Tetragonal ErCr2Ga2 from first principles

ErCr2Ga2 was built from YCr2Si2 (I4/mmm) by replacing Si by Ga, then replacing Y by Er.

We optimised the atoms and lattice with plane-wave PBEsol in VASP, keeping the symmetry. We then ran r2SCAN (VASP) on the result. For comparison we relaxed it with the machine-learned potential MACE-MPA-0.

Computing times, on virtual CPUs of a shared Intel Xeon server
Method | k-points | One run
PBEsol (VASP) | 10×10×10 | not given
r2SCAN (VASP) | 10×10×10 | not given
MACE-MPA-0 | n/a | under 1 s on 1 CPU
PBEsol+DMFT (w2dynamics) | 12×12×12 | 5.9 min on 8 CPUs
One run is the wall time to compute the 5-atom cell from scratch, at fixed geometry with those k-points, plus any analysis of its bands, orbitals and charges, which differs between methods. DMFT's k-points and times are for primitive cells, which can have fewer atoms, and one run covers its bands and all the iterations of its loop.

A machine-learned potential finds that this structure, once disturbed, distorts and gains at least 14 meV per atom. PBEsol: Without U the 4f levels lie too near the Fermi level. r2SCAN: Without U the 4f levels lie too near the Fermi level. The density of states is a broadened average over interpolated bands, and can be 20% or more from the value at the Fermi level itself. Bulk ErCr2Ga2 was computed with one antiparallel order, which can lower its symmetry. At its relaxed geometry under PBEsol, the parallel order ends about 165 meV per magnetic atom higher, and no other order was tried.

Property | Method and value
Formation energy (eV/atom) | PBEsol gives −0.106, MACE-MPA-0 gives −0.063
Spin moment per atom (μB) | PBEsol gives 0.51, r2SCAN gives 0.55
Volume per atom (Å³) | PBEsol gives 16.58, MACE-MPA-0 gives 17.64
Density of states at E_F (states/eV per atom) | PBEsol gives 1.95, r2SCAN gives 1.36

It has no band gap in PBEsol, and the states at the Fermi level are mainly Er f and Cr d. Dynamical mean-field theory (PBEsol+DMFT in w2dynamics; U = 4.5 eV and J = 0.7 eV on Cr d; no 4f states) describes the paramagnet at 600 K. Such results depend on U and J. The paramagnet is a Fermi liquid. It has a mass enhancement of 1.8 and unscreened d moments of up to 0.9 μB.

At 0 K, MACE-MPA-0 finds it unstable, with imaginary vibration at the zone centre (down to 74i cm⁻¹).

The crystal is tetragonal (I4/mmm). Its primitive cell in POSCAR format:
ErCr2Ga2
1.0
0 -3.7373 0
-3.7373 0 0
1.8687 -1.8687 -5.9346
Ga Cr Er
2 2 1
Direct
0.3935 0.6065 0.213
0.6065 0.3935 0.787
0.75 0.75 0.5
0.25 0.25 0.5
0 0 0